Relaxed structures: GaSn2Sb

Films of GaSn2Sb with (110) faces were cut to different thicknesses. Each has the bulk's composition, and bare surfaces. Indices refer to the conventional cell of the ordered crystal (I-42d). The in-plane lattice was held at the bulk's, and all atoms relaxed.

The (110) surface of GaSn2Sb (I-42d), 4.5 Å film, relaxed in r2SCAN:
8
Lattice="7.8161 -0.006 0 -2.6336 7.359 0 0 0 15.5124" pbc="T T F"
Sb 7.235 0.257 6.244
Sn 5.557 4.825 6.37
Ga 3.624 3.211 7.543
Sn 0.47 4.569 7.609
Sn 1.787 0.89 7.903
Ga 2.307 6.89 7.969
Sn 6.873 1.145 9.143
Sb 5.918 3.937 9.268

The (110) surface of GaSn2Sb (I-42d), 4.5 Å film, relaxed in PBEsol:
8
Lattice="7.7867 -0.0088 0 -2.6264 7.3303 0 0 0 15.5124" pbc="T T F"
Sb 7.211 0.273 6.215
Sn 5.532 4.824 6.424
Ga 3.595 3.208 7.598
Sn 0.478 4.498 7.63
Sn 1.791 0.833 7.882
Ga 2.282 6.873 7.914
Sn 6.845 1.158 9.089
Sb 5.898 3.939 9.297

The (110) surface of GaSn2Sb (I-42d), 6.7 Å film, relaxed in r2SCAN:
12
Lattice="7.8161 -0.006 0 -2.6336 7.359 0 0 0 17.7537" pbc="T T F"
Sn 5.439 4.677 6.175
Sb 7.596 0.232 6.357
Ga 3.108 3.623 7.077
Sn 2.37 1.061 7.173
Sn 6.542 0.919 8.893
Sb 6.298 3.815 8.877
Sn 1.292 4.565 8.861
Ga 1.407 7.262 8.877
Sn 2.389 1.087 10.58
Ga -2.409 6.891 10.676
Sb 2.293 3.804 11.397
Sn 5.198 4.334 11.578

The (110) surface of GaSn2Sb (I-42d), 6.7 Å film, relaxed in PBEsol:
12
Lattice="7.7867 -0.0088 0 -2.6264 7.3303 0 0 0 17.7537" pbc="T T F"
Sn 5.44 4.728 6.184
Sb 7.543 0.284 6.371
Ga 3.158 3.589 7.091
Sn 2.35 1.046 7.23
Sn 1.27 4.5 8.821
Sn 6.556 0.943 8.932
Sb 6.228 3.829 8.877
Ga 1.445 7.2 8.877
Sn 2.385 1.096 10.523
Ga -2.365 6.81 10.663
Sb 2.223 3.792 11.383
Sn 5.117 4.269 11.57

The (110) surface of GaSn2Sb (I-42d), 9.0 Å film, relaxed in r2SCAN:
16
Lattice="7.8161 -0.006 0 -2.6336 7.359 0 0 0 19.995" pbc="T T F"
Sn 5.421 4.596 6.139
Sb 7.608 0.146 6.362
Ga 3.057 3.613 7.038
Sn 2.326 1.075 7.155
Sb 6.346 3.632 8.765
Sn 1.269 4.625 8.799
Sn 6.468 0.748 8.92
Ga 1.276 7.289 8.901
Sn 2.56 0.751 11.075
Ga 5.184 7.286 11.094
Sb 2.438 3.635 11.23
Sn 5.177 4.622 11.196
Sn 6.234 1.072 12.84
Ga -0.851 3.616 12.957
Sb 3.7 0.149 13.633
Sn 1.513 4.599 13.856

The (110) surface of GaSn2Sb (I-42d), 9.0 Å film, relaxed in PBEsol:
16
Lattice="7.7867 -0.0088 0 -2.6264 7.3303 0 0 0 19.995" pbc="T T F"
Sn 5.424 4.61 6.157
Sb 7.576 0.173 6.37
Ga 3.092 3.61 7.078
Sn 2.304 1.093 7.209
Sb 6.278 3.594 8.77
Sn 1.231 4.571 8.791
Sn 6.453 0.723 8.934
Ga 1.276 7.232 8.898
Sn 2.559 0.728 11.061
Ga 5.169 7.228 11.097
Sb 2.385 3.598 11.225
Sn 5.124 4.567 11.204
Sn 6.198 1.088 12.786
Ga -0.802 3.615 12.917
Sb 3.683 0.178 13.625
Sn 1.531 4.615 13.838

The (110) surface of GaSn2Sb (I-42d), 11.2 Å film, relaxed in r2SCAN:
20
Lattice="7.8161 -0.006 0 -2.6336 7.359 0 0 0 22.2362" pbc="T T F"
Sn 5.441 4.606 6.16
Sb 7.598 0.15 6.355
Ga 3.064 3.607 6.999
Sn 2.32 1.077 7.134
Sn 1.273 4.654 8.744
Sb 6.366 3.64 8.78
Sn 6.497 0.759 8.927
Ga 1.304 7.325 8.883
Sn 2.519 0.793 11.012
Ga 7.786 0.015 11.118
Sb 2.581 3.684 11.118
Sn 5.282 4.714 11.224
Sn 6.652 0.979 13.309
Ga -1.277 3.662 13.354
Sb 3.895 0.134 13.456
Sn 1.227 4.59 13.493
Sn 4.948 4.806 15.102
Ga 2.815 3.255 15.237
Sb 7.596 0.147 15.881
Sn 2.674 0.68 16.076

The (110) surface of GaSn2Sb (I-42d), 11.2 Å film, relaxed in PBEsol:
20
Lattice="7.7867 -0.0088 0 -2.6264 7.3303 0 0 0 22.2362" pbc="T T F"
Sn 5.442 4.609 6.165
Sb 7.561 0.167 6.364
Ga 3.092 3.596 7.032
Sn 2.287 1.086 7.213
Sn 1.251 4.602 8.739
Sb 6.308 3.615 8.774
Sn 6.479 0.748 8.932
Ga 1.302 7.27 8.906
Sn 2.512 0.794 11.012
Ga 7.762 0.009 11.118
Sb 2.563 3.673 11.118
Sn 5.257 4.689 11.225
Sn 6.635 0.968 13.305
Ga -1.249 3.651 13.33
Sb 3.877 0.166 13.462
Sn 1.247 4.596 13.498
Sn 4.907 4.803 15.023
Ga 2.813 3.201 15.204
Sb 7.545 0.145 15.872
Sn 2.649 0.647 16.071
